Relaxed structures: Pb2CdSnS4

Biaxial strain was applied to Pb2CdSnS4 in the (001) plane. Positive strain is tensile. The atoms and the rest of the lattice relaxed, so that the only stress is the imposed one.

Pb2CdSnS4 (P4mm), unstable to distortion according to a learned potential, relaxed in PBEsol (VASP):
{"group": "P4mm", "cell": {"a": 4.084, "c": 11.45}, "sites": [["Cd", "1a", 0, 0, 0.5003], ["Pb", "1a", 0, 0, 0.9957], ["Pb", "1b", 0.5, 0.5, 0.2561], ["S", "1a", 0, 0, 0.2703], ["S", "1a", 0, 0, 0.7341], ["S", "1b", 0.5, 0.5, 0.5058], ["S", "1b", 0.5, 0.5, 0.9999], ["Sn", "1b", 0.5, 0.5, 0.7378]]}

Pb2CdSnS4 (P4mm), unstable to distortion according to a learned potential, relaxed in BEEF-vdW (VASP):
{"group": "P4mm", "cell": {"a": 4.199, "c": 11.803}, "sites": [["Cd", "1a", 0, 0, 0.4987], ["Pb", "1a", 0, 0, 0.9915], ["Pb", "1b", 0.5, 0.5, 0.2563], ["S", "1a", 0, 0, 0.2726], ["S", "1a", 0, 0, 0.7313], ["S", "1b", 0.5, 0.5, 0.0081], ["S", "1b", 0.5, 0.5, 0.5086], ["Sn", "1b", 0.5, 0.5, 0.7329]]}

Pb2CdSnS4 (P4mm), unstable to distortion according to a learned potential, relaxed in WC (SIESTA):
{"group": "P4mm", "cell": {"a": 4.089, "c": 11.479}, "sites": [["Cd", "1a", 0, 0, 0.5009], ["Pb", "1a", 0, 0, 0.9969], ["Pb", "1b", 0.5, 0.5, 0.2564], ["S", "1a", 0, 0, 0.2702], ["S", "1a", 0, 0, 0.7341], ["S", "1b", 0.5, 0.5, 0.5045], ["S", "1b", 0.5, 0.5, 0.9978], ["Sn", "1b", 0.5, 0.5, 0.7392]]}

Pb2CdSnS4 (P4mm), +0.5% biaxial strain in the (001) plane, relaxed in r2SCAN (VASP):
{"group": "P4mm", "cell": {"a": 4.154, "c": 11.631}, "sites": [["Cd", "1a", 0, 0, 0.4986], ["Pb", "1a", 0, 0, 0.9915], ["Pb", "1b", 0.5, 0.5, 0.2564], ["S", "1a", 0, 0, 0.2727], ["S", "1a", 0, 0, 0.7297], ["S", "1b", 0.5, 0.5, 0.0094], ["S", "1b", 0.5, 0.5, 0.5092], ["Sn", "1b", 0.5, 0.5, 0.7324]]}

Pb2CdSnS4 (P4mm), +0.5% biaxial strain in the (001) plane, relaxed in PBEsol (VASP):
{"group": "P4mm", "cell": {"a": 4.105, "c": 11.434}, "sites": [["Cd", "1a", 0, 0, 0.5004], ["Pb", "1a", 0, 0, 0.9955], ["Pb", "1b", 0.5, 0.5, 0.2564], ["S", "1a", 0, 0, 0.2706], ["S", "1a", 0, 0, 0.7335], ["S", "1b", 0.5, 0.5, 0.0003], ["S", "1b", 0.5, 0.5, 0.5057], ["Sn", "1b", 0.5, 0.5, 0.7375]]}

Pb2CdSnS4 (P4mm), +0.5% biaxial strain in the (001) plane, relaxed in BEEF-vdW (VASP):
{"group": "P4mm", "cell": {"a": 4.22, "c": 11.779}, "sites": [["Cd", "1a", 0, 0, 0.4989], ["Pb", "1a", 0, 0, 0.992], ["Pb", "1b", 0.5, 0.5, 0.2566], ["S", "1a", 0, 0, 0.2725], ["S", "1a", 0, 0, 0.731], ["S", "1b", 0.5, 0.5, 0.0079], ["S", "1b", 0.5, 0.5, 0.5084], ["Sn", "1b", 0.5, 0.5, 0.7327]]}

Pb2CdSnS4 (P4mm), +0.5% biaxial strain in the (001) plane, relaxed in WC (SIESTA):
{"group": "P4mm", "cell": {"a": 4.109, "c": 11.463}, "sites": [["Cd", "1a", 0, 0, 0.5009], ["Pb", "1a", 0, 0, 0.9967], ["Pb", "1b", 0.5, 0.5, 0.2566], ["S", "1a", 0, 0, 0.2705], ["S", "1a", 0, 0, 0.7337], ["S", "1b", 0.5, 0.5, 0.5045], ["S", "1b", 0.5, 0.5, 0.9983], ["Sn", "1b", 0.5, 0.5, 0.7389]]}

Pb2CdSnS4 (P4mm), +1% biaxial strain in the (001) plane, relaxed in r2SCAN (VASP):
{"group": "P4mm", "cell": {"a": 4.175, "c": 11.607}, "sites": [["Cd", "1a", 0, 0, 0.4988], ["Pb", "1a", 0, 0, 0.992], ["Pb", "1b", 0.5, 0.5, 0.2565], ["S", "1a", 0, 0, 0.2727], ["S", "1a", 0, 0, 0.7296], ["S", "1b", 0.5, 0.5, 0.0091], ["S", "1b", 0.5, 0.5, 0.509], ["Sn", "1b", 0.5, 0.5, 0.7323]]}

Pb2CdSnS4 (P4mm), +1% biaxial strain in the (001) plane, relaxed in PBEsol (VASP):
{"group": "P4mm", "cell": {"a": 4.125, "c": 11.416}, "sites": [["Cd", "1a", 0, 0, 0.5004], ["Pb", "1a", 0, 0, 0.9956], ["Pb", "1b", 0.5, 0.5, 0.2566], ["S", "1a", 0, 0, 0.2708], ["S", "1a", 0, 0, 0.7332], ["S", "1b", 0.5, 0.5, 0.0004], ["S", "1b", 0.5, 0.5, 0.5057], ["Sn", "1b", 0.5, 0.5, 0.7373]]}

Pb2CdSnS4 (P4mm), +1% biaxial strain in the (001) plane, relaxed in BEEF-vdW (VASP):
{"group": "P4mm", "cell": {"a": 4.241, "c": 11.755}, "sites": [["Cd", "1a", 0, 0, 0.499], ["Pb", "1a", 0, 0, 0.9925], ["Pb", "1b", 0.5, 0.5, 0.2567], ["S", "1a", 0, 0, 0.2725], ["S", "1a", 0, 0, 0.7309], ["S", "1b", 0.5, 0.5, 0.0076], ["S", "1b", 0.5, 0.5, 0.5083], ["Sn", "1b", 0.5, 0.5, 0.7325]]}

Pb2CdSnS4 (P4mm), +1% biaxial strain in the (001) plane, relaxed in WC (SIESTA):
{"group": "P4mm", "cell": {"a": 4.13, "c": 11.447}, "sites": [["Cd", "1a", 0, 0, 0.5009], ["Pb", "1a", 0, 0, 0.9968], ["Pb", "1b", 0.5, 0.5, 0.2568], ["S", "1a", 0, 0, 0.2705], ["S", "1a", 0, 0, 0.7333], ["S", "1b", 0.5, 0.5, 0.5045], ["S", "1b", 0.5, 0.5, 0.9985], ["Sn", "1b", 0.5, 0.5, 0.7387]]}

Pb2CdSnS4 (P4mm), +1.5% biaxial strain in the (001) plane, relaxed in r2SCAN (VASP):
{"group": "P4mm", "cell": {"a": 4.196, "c": 11.584}, "sites": [["Cd", "1a", 0, 0, 0.499], ["Pb", "1a", 0, 0, 0.9925], ["Pb", "1b", 0.5, 0.5, 0.2567], ["S", "1a", 0, 0, 0.2726], ["S", "1a", 0, 0, 0.7296], ["S", "1b", 0.5, 0.5, 0.0087], ["S", "1b", 0.5, 0.5, 0.5088], ["Sn", "1b", 0.5, 0.5, 0.7322]]}

Pb2CdSnS4 (P4mm), +1.5% biaxial strain in the (001) plane, relaxed in PBEsol (VASP):
{"group": "P4mm", "cell": {"a": 4.146, "c": 11.399}, "sites": [["Cd", "1a", 0, 0, 0.5005], ["Pb", "1a", 0, 0, 0.9957], ["Pb", "1b", 0.5, 0.5, 0.2568], ["S", "1a", 0, 0, 0.2708], ["S", "1a", 0, 0, 0.733], ["S", "1b", 0.5, 0.5, 0.0004], ["S", "1b", 0.5, 0.5, 0.5056], ["Sn", "1b", 0.5, 0.5, 0.7372]]}

Pb2CdSnS4 (P4mm), +1.5% biaxial strain in the (001) plane, relaxed in BEEF-vdW (VASP):
{"group": "P4mm", "cell": {"a": 4.262, "c": 11.733}, "sites": [["Cd", "1a", 0, 0, 0.4992], ["Pb", "1a", 0, 0, 0.9928], ["Pb", "1b", 0.5, 0.5, 0.2568], ["S", "1a", 0, 0, 0.2725], ["S", "1a", 0, 0, 0.7307], ["S", "1b", 0.5, 0.5, 0.0075], ["S", "1b", 0.5, 0.5, 0.5082], ["Sn", "1b", 0.5, 0.5, 0.7324]]}

Pb2CdSnS4 (P4mm), +1.5% biaxial strain in the (001) plane, relaxed in WC (SIESTA):
{"group": "P4mm", "cell": {"a": 4.15, "c": 11.43}, "sites": [["Cd", "1a", 0, 0, 0.5009], ["Pb", "1a", 0, 0, 0.9968], ["Pb", "1b", 0.5, 0.5, 0.257], ["S", "1a", 0, 0, 0.2706], ["S", "1a", 0, 0, 0.7331], ["S", "1b", 0.5, 0.5, 0.5045], ["S", "1b", 0.5, 0.5, 0.9987], ["Sn", "1b", 0.5, 0.5, 0.7385]]}

Pb2CdSnS4 (P4mm), +1.5% biaxial strain in the (001) plane, other dimensions held, relaxed in r2SCAN (VASP):
{"group": "P4mm", "cell": {"a": 4.196, "c": 11.659}, "sites": [["Cd", "1a", 0, 0, 0.4988], ["Pb", "1a", 0, 0, 0.9913], ["Pb", "1b", 0.5, 0.5, 0.2568], ["S", "1a", 0, 0, 0.2736], ["S", "1a", 0, 0, 0.7289], ["S", "1b", 0.5, 0.5, 0.0101], ["S", "1b", 0.5, 0.5, 0.5093], ["Sn", "1b", 0.5, 0.5, 0.7312]]}

Pb2CdSnS4 (P4mm), +1.5% biaxial strain in the (001) plane, other dimensions held, relaxed in PBEsol (VASP):
{"group": "P4mm", "cell": {"a": 4.146, "c": 11.452}, "sites": [["Cd", "1a", 0, 0, 0.5003], ["Pb", "1a", 0, 0, 0.9951], ["Pb", "1b", 0.5, 0.5, 0.2569], ["S", "1a", 0, 0, 0.2713], ["S", "1a", 0, 0, 0.7326], ["S", "1b", 0.5, 0.5, 0.0014], ["S", "1b", 0.5, 0.5, 0.506], ["Sn", "1b", 0.5, 0.5, 0.7365]]}

Pb2CdSnS4 (P4mm), +1.5% biaxial strain in the (001) plane, other dimensions held, relaxed in BEEF-vdW (VASP):
{"group": "P4mm", "cell": {"a": 4.262, "c": 11.804}, "sites": [["Cd", "1a", 0, 0, 0.499], ["Pb", "1a", 0, 0, 0.9917], ["Pb", "1b", 0.5, 0.5, 0.2569], ["S", "1a", 0, 0, 0.2735], ["S", "1a", 0, 0, 0.7303], ["S", "1b", 0.5, 0.5, 0.0087], ["S", "1b", 0.5, 0.5, 0.5086], ["Sn", "1b", 0.5, 0.5, 0.7314]]}

Pb2CdSnS4 (P4mm), +1.5% biaxial strain in the (001) plane, other dimensions held, relaxed in WC (SIESTA):
{"group": "P4mm", "cell": {"a": 4.15, "c": 11.478}, "sites": [["Cd", "1a", 0, 0, 0.5007], ["Pb", "1a", 0, 0, 0.9963], ["Pb", "1b", 0.5, 0.5, 0.2571], ["S", "1a", 0, 0, 0.2709], ["S", "1a", 0, 0, 0.7329], ["S", "1b", 0.5, 0.5, 0.5047], ["S", "1b", 0.5, 0.5, 0.9991], ["Sn", "1b", 0.5, 0.5, 0.7382]]}
